Computed properties of Re3S3Se2Te (Cm)

Re3S3Se2Te was derived from Mo3S3Se2Te (Cm; itself made from MoS2 by substitution) by replacing Mo by Re.

r2SCAN+D3(BJ): meta-GGA DFT (VASP), gave the structure

Computing times, on virtual CPUs of a shared Intel Xeon server
Method | k-points | One run
r2SCAN+D3(BJ) (VASP) | 10×5×10 | not given
r2SCAN+D3(BJ) (GPAW) | 10×5×10 | 14 min on 8 CPUs
mTASK (VASP) | 10×5×10 | not given
One run is the wall time to compute the 9-atom cell from scratch, at fixed geometry with those k-points, plus any analysis of its bands, orbitals and charges, which differs between methods.

A machine-learned potential finds that this structure, once disturbed, distorts and gains at least 16 meV per atom. The formation energy's elemental references include the S8 molecule. The density of states is a broadened average over interpolated bands, and can be 20% or more from the value at the Fermi level itself.

Monoclinic, Cm (No. 8), with a = 17.346 Å, b = 3.222 Å, c = 6.655 Å, β = 105.2°
S 2a (0.7903, 0, 0.198), 2a (0.1375, 0, 0.258), 2a (0.0836, 0, 0.753)
Se 2a (0.4785, 0, 0.273), 2a (0.4251, 0, 0.747)
Re 2a (0.0091, 0, 0.009), 2a (0.3494, 0, 0.011), 2a (0.6471, 0, 0.004)
Te 2a (0.7454, 0, 0.741)

Property | r2SCAN+D3(BJ)
Formation energy (eV/atom) | −0.285
Volume per atom (Å³) | 19.94
Density of states at E_F (states/eV per atom) | 0.32

It has no band gap in r2SCAN+D3(BJ), and the states at the Fermi level are mainly Re d.